Monoclinic Ta2NbCN2 from first principles

The starting structure is that of TaN (P-62m), with 1/3 of the Ta replaced by Nb and 1/3 of the N replaced by C in one ordered arrangement.

How was it computed?
Structure relaxed by PBEsol in the program Quantum ESPRESSO. Relaxed separately: the machine-learned potential MACE-MPA-0.

Computing times, on virtual CPUs of a shared server
Method | k-points | One run
PBEsol (Quantum ESPRESSO) | 9×13×9 | 3.3 min on 8 CPUs
LAK (VASP) | 9×13×9 | not given
MACE-MPA-0 | n/a | under 1 s on 1 CPU
One run is the wall time to compute the 6-atom cell from scratch, at fixed geometry with those k-points, plus any analysis of its bands, orbitals and charges, which differs between methods.

The density of states is a broadened average over interpolated bands, and can be 20% or more from the value at the Fermi level itself. The formation energy's elemental references include diamond-cubic C.

Where are the atoms?
Monoclinic, Pm (No. 6), with a = 5.170 Å, b = 2.909 Å, c = 5.253 Å, β = 119.4°
C 1a (0.393, 0, 0.001)
N 1a (0.001, 0, 0.391), 1a (0.613, 0, 0.608)
Nb 1b (0.335, 1/2, 0.668)
Ta 1a (0.992, 0, 0.000), 1b (0.667, 1/2, 0.332)

What does the calculation predict?
Property | Method and value
Formation energy (eV/atom) | PBEsol gives −1.008, MACE-MPA-0 gives −0.716
Volume per atom (Å³) | PBEsol gives 11.47, MACE-MPA-0 gives 11.68
Bulk modulus (GPa) | MACE-MPA-0 gives 271
Density of states at E_F (states/eV per atom) | PBEsol gives 0.22

It has no band gap in PBEsol, and the states at the Fermi level are mainly Ta d and Nb d.

What is known of its stability?
At 0 K, MACE-MPA-0 finds no imaginary vibration in a supercell of 48 atoms.